Relaxed structures: Ge4N4OS

Biaxial strain was applied to Ge4N4OS in the (001) plane. Positive strain is tensile. Indices refer to the conventional cell of the ordered crystal (Cm). The atoms and the rest of the lattice relaxed, so that the only stress is the imposed one.

Ge4N4OS (Cm), relaxed in LDA (VASP):
{"group": "Cm", "cell": {"a": 5.705, "b": 9.845, "c": 5.073, "beta": 90.74}, "sites": [["Ge", "4b", 0.1666, 0.1689, 0.722], ["Ge", "4b", 0.3545, 0.316, 0.2184], ["N", "4b", 0.148, 0.1932, 0.3673], ["N", "4b", 0.3949, 0.2739, 0.8731], ["O", "2a", 0.2087, 0, 0.8242], ["S", "2a", 0.1635, 0.5, 0.3289]]}

Ge4N4OS (Cm), -1% biaxial strain in the (001) plane, relaxed in LDA (VASP):
{"group": "Cm", "cell": {"a": 5.648, "b": 9.747, "c": 5.085, "beta": 90.77}, "sites": [["Ge", "4b", 0.1677, 0.1686, 0.7213], ["Ge", "4b", 0.3528, 0.3171, 0.2182], ["N", "4b", 0.1488, 0.1908, 0.3669], ["N", "4b", 0.3923, 0.2779, 0.8724], ["O", "2a", 0.2213, 0, 0.8262], ["S", "2a", 0.1554, 0.5, 0.3308]]}

Ge4N4OS (Cm), -2% biaxial strain in the (001) plane, relaxed in LDA (VASP):
{"group": "Cm", "cell": {"a": 5.59, "b": 9.649, "c": 5.096, "beta": 90.81}, "sites": [["Ge", "4b", 0.169, 0.1683, 0.7208], ["Ge", "4b", 0.351, 0.3183, 0.2182], ["N", "4b", 0.1497, 0.1883, 0.3666], ["N", "4b", 0.3894, 0.2823, 0.8716], ["O", "2a", 0.2348, 0, 0.8273], ["S", "2a", 0.147, 0.5, 0.3328]]}

Ge4N4OS (Cm), -3% biaxial strain in the (001) plane, relaxed in LDA (VASP):
{"group": "Cm", "cell": {"a": 5.533, "b": 9.55, "c": 5.108, "beta": 90.86}, "sites": [["Ge", "4b", 0.1702, 0.168, 0.7205], ["Ge", "4b", 0.3493, 0.3195, 0.2183], ["N", "4b", 0.1507, 0.186, 0.3664], ["N", "4b", 0.3864, 0.2869, 0.8709], ["O", "2a", 0.2477, 0, 0.828], ["S", "2a", 0.1389, 0.5, 0.3345]]}

Ge4N4OS (Cm), -3% biaxial strain in the (001) plane, other dimensions held, relaxed in LDA (VASP):
{"group": "Cm", "cell": {"a": 5.533, "b": 9.55, "c": 5.072, "beta": 90.71}, "sites": [["Ge", "4b", 0.1708, 0.1675, 0.7205], ["Ge", "4b", 0.3488, 0.32, 0.2186], ["N", "4b", 0.1509, 0.1853, 0.3647], ["N", "4b", 0.3857, 0.2877, 0.8693], ["O", "2a", 0.2491, 0, 0.8303], ["S", "2a", 0.1384, 0.5, 0.3381]]}
